Computed properties of Hf2ZrW2N5 (Imm2)

This crystal was built from Hf2ZrTi2N5 (Imm2; itself made from TiN by substitution) by replacing Ti by W.

We optimised the atoms and lattice with plane-wave r2SCAN in VASP, keeping the symmetry. For comparison we relaxed it with the machine-learned potential PET-OMat-S.

Computing times, on virtual CPUs of a shared Intel Xeon server
Method | k-points | One run
r2SCAN (VASP) | 11×11×11 | 3.1 min on 8 CPUs
r2SCAN+rVV10 (VASP) | 11×11×11 | 4.7 min on 6 CPUs
PET-OMat-S | n/a | under 1 s on 1 CPU
One run is the wall time to compute the 10-atom cell from scratch, at fixed geometry with those k-points, plus any analysis of its bands, orbitals and charges, which differs between methods.

A machine-learned potential finds that this structure, once disturbed, distorts and gains at least 39 meV per atom. The density of states is a broadened average over interpolated bands, and can be 20% or more from the value at the Fermi level itself.

The crystal is orthorhombic (Imm2). Its primitive cell in JSON:
{"lattice_angstrom": [[-3.1309, 0.0, 0.0], [0.0, 4.4112, 0.0], [1.5654, -2.2056, -8.0026]], "species": ["N", "N", "N", "N", "N", "W", "W", "Zr", "Hf", "Hf"], "fractional": [[0.0064, 0.5064, 0.0128], [0.6032, 0.1032, 0.2063], [0.1938, 0.6938, 0.3875], [0.8123, 0.3123, 0.6246], [0.3847, 0.8847, 0.7694], [0.7879, 0.7879, 0.5757], [0.4121, 0.4121, 0.8241], [0.9903, 0.9903, 0.9806], [0.6002, 0.6002, 0.2004], [0.2092, 0.2092, 0.4184]]}

Method | Formation energy (eV/atom) | Volume per atom (Å³) | Density of states within 0.4 eV of E_F (states/eV per atom)
r2SCAN | −1.191 | 11.05 | 0.31
PET-OMat-S | −1.068 | 11.17 | n/a

It has no band gap in r2SCAN, and the states at the Fermi level are mainly W d. Local-orbital LDA in the program SIESTA disagrees on the formation energy, giving −1.672 eV/atom.

At 0 K, PET-OMat-S finds it unstable, with imaginary vibration at the zone centre (down to 90i cm⁻¹).